Computed properties of BaAgO2 (Cmmm)

BaAgO2 was built from SrAgO2 (Cmmm) by replacing Sr by Ba.

Method
Structure relaxed by r2SCAN in the program VASP. Relaxed separately: PBEsol (VASP), the machine-learned potential MACE-MPA-0 and SG4 (VASP).

Computing times, on virtual CPUs of a shared Intel Xeon server
Method | k-points | One run
r2SCAN (VASP) | 6×6×11 | not given
r2SCAN (GPAW) | 6×6×11 | 6.9 min on 8 CPUs
PBEsol (VASP) | 6×6×11 | not given
SG4 (VASP) | 6×6×11 | not given
SCAN (VASP) | 6×6×11 | not given
HSE06 (VASP) | 6×6×10 | not given
HSE12 (VASP) | 6×6×10 | not given
MACE-MPA-0 | n/a | under 1 s on 1 CPU
One run is the wall time to compute the 8-atom cell from scratch, at fixed geometry with those k-points, plus any analysis of its bands, orbitals and charges, which differs between methods. HSE06 (VASP) takes its exact exchange from every second k-point along each axis. HSE12 (VASP) takes its exact exchange from every second k-point along each axis.

SG4 is a GGA for solids, built on the semiclassical atom's expansion to fourth order. The density of states is a broadened average over interpolated bands, and can be 20% or more from the value at the Fermi level itself.

Structure
data_BaAgO2
_symmetry_space_group_name_H-M 'Cmmm'
_symmetry_Int_Tables_number 65
_cell_length_a 7.867
_cell_length_b 10.389
_cell_length_c 3.46
_cell_angle_alpha 90
_cell_angle_beta 90
_cell_angle_gamma 90
loop_
_atom_site_label
_atom_site_fract_x
_atom_site_fract_y
_atom_site_fract_z
O1 0.1585 0 0.5
O2 0 0.302 0
Ba1 0.25 0.25 0.5
Ag1 0 0 0
Ag2 0 0.5 0

Stability
At 0 K, MACE-MPA-0 finds it unstable, with imaginary vibration in a supercell of 64 atoms (down to 142i cm⁻¹).

Properties
Property | Method and value
Formation energy (eV/atom) | r2SCAN gives −1.510, PBEsol gives −1.416, MACE-MPA-0 gives −1.436
Volume per atom (Å³) | r2SCAN gives 17.67, PBEsol gives 17.19, MACE-MPA-0 gives 18.52, SG4 gives 17.21
Bulk modulus (GPa) | MACE-MPA-0 gives 65
Density of states at E_F (states/eV per atom) | r2SCAN gives 0.44, PBEsol gives 0.46, SG4 gives 0.45

It has no band gap in r2SCAN, and the states at the Fermi level are mainly O p and Ag d.